Relaxed structures: CaMn3V4O12

In CaMn3V4O12, one O atom in 24 was replaced by S or Se. All runs used one cell of 40 atoms, in which the atoms and the lattice relaxed.

CaMn3V4O12 (Im-3), spin-polarized, relaxed in r2SCAN:
{"group": "Im-3", "cell": {"a": 7.374}, "sites": [["Ca", "2a", 0, 0, 0], ["Mn", "6b", 0, 0, 0.5], ["O", "24g", 0, 0.1804, 0.3063], ["V", "8c", 0.25, 0.25, 0.25]]}

CaMn3V4O12 (Im-3), spin-polarized, relaxed in PBEsol:
{"group": "Im-3", "cell": {"a": 7.331}, "sites": [["Ca", "2a", 0, 0, 0], ["Mn", "6b", 0, 0, 0.5], ["O", "24g", 0, 0.1806, 0.3061], ["V", "8c", 0.25, 0.25, 0.25]]}

CaMn3V4O12 (Im-3), spin-polarized, relaxed in r2SCAN+rVV10:
{"group": "Im-3", "cell": {"a": 7.355}, "sites": [["Ca", "2a", 0, 0, 0], ["Mn", "6b", 0, 0, 0.5], ["O", "24g", 0, 0.1805, 0.3063], ["V", "8c", 0.25, 0.25, 0.25]]}

S substituting for O in CaMn3V4O12 (Im-3), 1 in 24, spin-polarized, relaxed in r2SCAN:
40
Lattice="7.3941 0.0884 0 0 0 -7.6022 0.0871 7.3772 0" pbc="T T T"
O 0.071 2.282 -6.202
O 7.416 5.225 -6.228
O 2.423 3.724 -6.135
O 5.094 3.769 -6.021
V 1.895 1.858 -5.69
V 1.897 5.506 -5.695
V 5.613 5.616 -5.674
V 5.633 1.965 -5.543
O 1.441 7.347 -5.259
O 6.082 0.128 -5.213
O 3.779 6.016 -5.168
O 3.699 1.531 -5.086
Mn 3.655 0.062 -3.801
O 1.46 2.389 -3.801
O 6.089 2.528 -3.801
Mn 0.103 3.742 -3.801
Ca 3.691 3.753 -3.801
O 1.517 5.033 -3.801
O 6.092 5.166 -3.801
Mn 0.121 7.304 -3.801
O 3.699 1.531 -2.516
O 6.082 0.128 -2.39
O 3.779 6.016 -2.434
O 1.441 7.347 -2.344
V 5.633 1.965 -2.059
V 1.895 1.858 -1.912
V 1.897 5.506 -1.907
V 5.613 5.616 -1.929
O 5.094 3.769 -1.581
O 2.423 3.724 -1.467
O 0.071 2.282 -1.4
O 7.416 5.225 -1.374
O 2.183 1.233 0
S 5.001 1.417 0
Mn 0.049 3.695 0
Mn 3.815 3.77 0
O 2.204 5.947 0
O 5.075 5.97 0
Mn 3.589 7.195 0
Ca 0.193 7.374 0

S substituting for O in CaMn3V4O12 (Im-3), 1 in 24, spin-polarized, relaxed in PBEsol:
40
Lattice="7.3528 0.0774 0 0 0 -7.504 0.076 7.3439 0" pbc="T T T"
O 0.043 2.268 -6.127
O 2.412 3.657 -6.057
O 7.401 5.168 -6.134
O 5.06 3.785 -5.966
V 1.876 1.846 -5.613
V 1.888 5.484 -5.628
V 5.576 5.591 -5.613
V 5.599 1.948 -5.471
O 6.046 0.084 -5.161
O 1.422 7.341 -5.196
O 3.723 5.991 -5.123
O 3.701 1.516 -5.024
Mn 3.629 0.059 -3.752
O 1.457 2.372 -3.752
O 6.035 2.52 -3.752
Mn 0.096 3.742 -3.752
Ca 3.682 3.732 -3.752
O 1.521 5.024 -3.752
O 6.019 5.133 -3.752
Mn 0.109 7.258 -3.752
O 3.701 1.516 -2.48
O 3.723 5.991 -2.381
O 6.046 0.084 -2.343
O 1.422 7.341 -2.308
V 5.599 1.948 -2.033
V 1.876 1.846 -1.891
V 1.888 5.484 -1.876
V 5.576 5.591 -1.891
O 5.06 3.785 -1.538
O 0.043 2.268 -1.377
O 2.412 3.657 -1.447
O 7.401 5.168 -1.37
O 2.155 1.22 0
S 4.925 1.441 0
Mn 0.038 3.669 0
Mn 3.778 3.693 0
O 2.183 5.884 0
O 5.126 6.02 0
Mn 3.559 7.155 0
Ca 0.144 7.338 0

S substituting for O in CaMn3V4O12 (Im-3), 1 in 24, spin-polarized, relaxed in r2SCAN+rVV10:
40
Lattice="7.3733 0.0876 0 0 0 -7.5765 0.0861 7.3622 0" pbc="T T T"
O 0.069 2.276 -6.181
O 7.397 5.212 -6.205
O 2.418 3.712 -6.117
O 5.078 3.764 -6.004
V 1.89 1.854 -5.672
V 1.892 5.494 -5.676
V 5.597 5.606 -5.656
V 5.616 1.96 -5.525
O 6.066 0.124 -5.197
O 3.766 6.004 -5.154
O 1.437 7.336 -5.241
O 3.691 1.528 -5.071
Mn 3.642 0.062 -3.788
O 1.458 2.384 -3.788
O 6.072 2.523 -3.788
Mn 0.102 3.736 -3.788
Ca 3.686 3.745 -3.788
O 1.515 5.025 -3.788
O 6.069 5.155 -3.788
Mn 0.121 7.292 -3.788
O 3.691 1.528 -2.506
O 6.066 0.124 -2.379
O 3.766 6.004 -2.422
O 1.437 7.336 -2.335
V 5.616 1.96 -2.051
V 1.89 1.854 -1.904
V 1.892 5.494 -1.901
V 5.597 5.606 -1.921
O 5.078 3.764 -1.573
O 2.418 3.712 -1.46
O 0.069 2.276 -1.395
O 7.397 5.212 -1.372
O 2.173 1.23 0
S 4.982 1.416 0
Mn 0.048 3.686 0
Mn 3.803 3.76 0
O 2.195 5.93 0
O 5.07 5.963 0
Mn 3.578 7.178 0
Ca 0.184 7.357 0

Se substituting for O in CaMn3V4O12 (Im-3), 1 in 24, spin-polarized, relaxed in r2SCAN:
40
Lattice="7.4624 0.0886 0 0 0 -7.6966 0.0885 7.3096 0" pbc="T T T"
O 0.077 2.264 -6.28
O 7.517 5.158 -6.322
O 2.436 3.686 -6.131
O 5.176 3.801 -5.948
V 1.903 1.828 -5.752
V 1.91 5.451 -5.758
V 5.663 5.567 -5.733
V 5.716 1.957 -5.56
O 1.445 7.265 -5.372
O 6.116 0.079 -5.337
O 3.781 5.983 -5.223
O 3.74 1.504 -5.123
Mn 3.674 0.063 -3.848
O 1.473 2.348 -3.848
O 6.209 2.493 -3.848
Mn 0.134 3.723 -3.848
Ca 3.693 3.727 -3.848
O 1.531 5.016 -3.848
O 6.224 5.181 -3.848
Mn 0.112 7.123 -3.848
O 3.74 1.504 -2.574
O 3.781 5.983 -2.474
O 6.116 0.079 -2.359
O 1.445 7.265 -2.324
V 5.716 1.957 -2.136
V 5.663 5.567 -1.964
V 1.903 1.828 -1.945
V 1.91 5.451 -1.939
O 5.176 3.801 -1.748
O 2.436 3.686 -1.565
O 0.077 2.264 -1.417
O 7.517 5.158 -1.374
O 2.166 1.194 0
Se 4.966 1.529 0
Mn 0.089 3.654 0
Mn 3.836 3.88 0
O 2.239 5.813 0
O 5.106 5.899 0
Mn 3.581 7.098 0
Ca 0.188 7.265 0

Se substituting for O in CaMn3V4O12 (Im-3), 1 in 24, spin-polarized, relaxed in PBEsol:
40
Lattice="7.3665 0.0959 0 0 0 -7.5618 0.094 7.3507 0" pbc="T T T"
O 0.057 2.275 -6.169
O 7.421 5.191 -6.174
O 2.425 3.664 -6.096
O 5.081 3.81 -5.982
V 1.892 1.851 -5.655
V 1.898 5.487 -5.665
V 5.599 5.609 -5.643
V 5.642 1.975 -5.471
O 6.061 0.104 -5.189
O 3.739 6.011 -5.163
O 1.444 7.351 -5.234
O 3.719 1.535 -5.044
Mn 3.63 0.073 -3.781
O 1.477 2.388 -3.781
O 6.09 2.566 -3.781
Ca 3.679 3.737 -3.781
Mn 0.128 3.766 -3.781
O 1.545 5.045 -3.781
O 6.057 5.172 -3.781
Mn 0.134 7.247 -3.781
O 3.719 1.535 -2.518
O 6.061 0.104 -2.373
O 3.739 6.011 -2.399
O 1.444 7.351 -2.328
V 5.642 1.975 -2.091
V 1.892 1.851 -1.907
V 1.898 5.487 -1.897
V 5.599 5.609 -1.919
O 5.081 3.81 -1.58
O 2.425 3.664 -1.465
O 0.057 2.275 -1.393
O 7.421 5.191 -1.388
O 2.137 1.186 0
Se 4.894 1.463 0
Mn 0.053 3.675 0
Mn 3.793 3.775 0
O 2.161 5.844 0
O 5.119 5.998 0
Mn 3.532 7.098 0
Ca 0.185 7.333 0

Se substituting for O in CaMn3V4O12 (Im-3), 1 in 24, spin-polarized, relaxed in r2SCAN+rVV10:
40
Lattice="7.4364 0.0898 0 0 0 -7.6646 0.0895 7.302 0" pbc="T T T"
O 0.075 2.261 -6.254
O 7.492 5.151 -6.291
O 2.432 3.679 -6.114
O 5.151 3.797 -5.941
V 1.899 1.828 -5.729
V 1.905 5.445 -5.734
V 5.645 5.564 -5.711
V 5.693 1.956 -5.539
O 6.099 0.08 -5.308
O 1.441 7.262 -5.346
O 3.768 5.979 -5.207
O 3.731 1.506 -5.103
Mn 3.662 0.064 -3.832
O 1.47 2.348 -3.832
O 6.183 2.5 -3.832
Mn 0.133 3.722 -3.832
Ca 3.69 3.727 -3.832
O 1.53 5.012 -3.832
O 6.189 5.168 -3.832
Mn 0.116 7.129 -3.832
O 3.731 1.506 -2.562
O 3.768 5.979 -2.458
O 6.099 0.08 -2.356
O 1.441 7.262 -2.319
V 5.693 1.956 -2.126
V 5.645 5.564 -1.953
V 1.899 1.828 -1.936
V 1.905 5.445 -1.931
O 5.151 3.797 -1.723
O 2.432 3.679 -1.551
O 0.075 2.261 -1.411
O 7.492 5.151 -1.373
O 2.159 1.194 0
Se 4.951 1.515 0
Mn 0.087 3.649 0
Mn 3.826 3.862 0
O 2.224 5.808 0
O 5.101 5.901 0
Mn 3.569 7.086 0
Ca 0.185 7.26 0
